Relaxed structures: Al4Se3S

In Al4Se3S, one S atom in 4 was replaced by Cl or As. All runs used one cell of 32 atoms, in which the atoms and the lattice relaxed.

Cl substituting for S in Al4Se3S (P3m1), 1 in 4, spin-polarized, relaxed in PBE+D3(BJ) (VASP):
{"group": "P3m1", "cell": {"a": 7.383, "c": 16.119}, "sites": [["Al", "1a", 0, 0, 0.078], ["Al", "1a", 0, 0, 0.9191], ["Al", "1b", "1/3", "2/3", 0.4268], ["Al", "1b", "1/3", "2/3", 0.5864], ["Al", "3d", 0.0006, 0.5003, 0.9187], ["Al", "3d", 0.0007, 0.5003, 0.0777], ["Al", "3d", 0.3375, 0.1688, 0.4244], ["Al", "3d", 0.3802, 0.1901, 0.5803], ["Cl", "1a", 0, 0, 0.6388], ["S", "3d", 0.0042, 0.5021, 0.6518], ["Se", "1a", 0, 0, 0.353], ["Se", "1c", "2/3", "1/3", 0.1512], ["Se", "1c", "2/3", "1/3", 0.8453], ["Se", "3d", 0.0028, 0.5014, 0.351], ["Se", "3d", 0.1664, 0.3327, 0.8447], ["Se", "3d", 0.1667, 0.3333, 0.1519]]}

As substituting for S in Al4Se3S (P3m1), 1 in 4, spin-polarized, relaxed in PBE+D3(BJ) (VASP):
{"group": "P3m1", "cell": {"a": 7.438, "c": 15.824}, "sites": [["Al", "1a", 0, 0, 0.0774], ["Al", "1a", 0, 0, 0.9156], ["Al", "1b", "1/3", "2/3", 0.4249], ["Al", "1b", "1/3", "2/3", 0.587], ["Al", "3d", 0.0004, 0.5002, 0.0771], ["Al", "3d", 0.0004, 0.5002, 0.9151], ["Al", "3d", 0.337, 0.1685, 0.5889], ["Al", "3d", 0.3377, 0.1688, 0.4259], ["As", "1a", 0, 0, 0.656], ["S", "3d", 0.0006, 0.5003, 0.6477], ["Se", "1a", 0, 0, 0.3546], ["Se", "1c", "2/3", "1/3", 0.1511], ["Se", "1c", "2/3", "1/3", 0.8415], ["Se", "3d", 0.0006, 0.5003, 0.3499], ["Se", "3d", 0.1663, 0.3325, 0.8411], ["Se", "3d", 0.1667, 0.3335, 0.1516]]}
